Relaxed structures: TaS2

Shear strain was applied to TaS2 between [11-20] and [0001]. The strain is the decrease of the right angle between them, in hundredths of a radian. Only the atoms relaxed in the strained cells.

TaS2 (R3m), +1.2% shear strain between [11-20] and [0001], relaxed in r2SCAN+D3(BJ) (VASP):
6
Lattice="-1.6708 -0.0101 -2.8939 1.6708 0.0101 -2.8939 -0.0712 -11.9043 1.9293" pbc="T T T"
Ta -0.037 -5.978 -3.858
S 0.009 -1.525 -3.859
Ta -1.67 -0.009 -2.894
S -0.029 -7.518 -1.929
S -0.045 -4.433 -1.929
S -0.078 -10.378 0

TaS2 (R3m), +1.2% shear strain between [11-20] and [0001], relaxed in rev-vdW-DF2 (VASP):
6
Lattice="-1.6674 -0.01 -2.8881 1.6674 0.01 -2.8881 -0.0711 -11.8445 1.9254" pbc="T T T"
Ta -0.04 -5.953 -3.851
S 0.013 -1.543 -3.851
S -0.032 -7.509 -1.926
S -0.048 -4.39 -1.926
Ta -1.734 -11.849 -0.962
S -0.075 -10.291 0

TaS2 (R3m), +2.4% shear strain between [11-20] and [0001], relaxed in r2SCAN+D3(BJ) (VASP):
6
Lattice="-1.6708 -0.0201 -2.8939 1.6708 0.0201 -2.8939 -0.1424 -11.9043 1.9293" pbc="T T T"
Ta -0.078 -5.978 -3.86
S 0.023 -1.525 -3.857
Ta -1.665 -0.019 -2.892
S -0.062 -7.517 -1.93
S -0.093 -4.433 -1.931
S -0.153 -10.378 0.001

TaS2 (R3m), +2.4% shear strain between [11-20] and [0001], relaxed in rev-vdW-DF2 (VASP):
6
Lattice="-1.6674 -0.02 -2.8881 1.6674 0.02 -2.8881 -0.1421 -11.8445 1.9254" pbc="T T T"
Ta -0.079 -5.953 -3.851
S 0.024 -1.543 -3.851
S -0.063 -7.509 -1.925
S -0.094 -4.391 -1.926
Ta -1.802 -11.859 -0.962
S -0.151 -10.291 0

TaS2 (R3m), +3.6% shear strain between [11-20] and [0001], relaxed in r2SCAN+D3(BJ) (VASP):
6
Lattice="-1.6708 -0.0302 -2.8939 1.6708 0.0302 -2.8939 -0.2136 -11.9043 1.9293" pbc="T T T"
Ta -0.116 -5.979 -3.859
S 0.033 -1.524 -3.858
S -0.092 -7.518 -1.929
S -0.139 -4.435 -1.931
Ta -1.876 -11.933 -0.964
S -0.23 -10.378 0

TaS2 (R3m), +3.6% shear strain between [11-20] and [0001], relaxed in rev-vdW-DF2 (VASP):
6
Lattice="-1.6674 -0.03 -2.8881 1.6674 0.03 -2.8881 -0.2132 -11.8445 1.9254" pbc="T T T"
Ta -0.123 -5.954 -3.855
S 0.041 -1.541 -3.847
S -0.1 -7.51 -1.928
S -0.146 -4.392 -1.93
Ta -1.865 -11.868 -0.959
S -0.222 -10.29 0.003
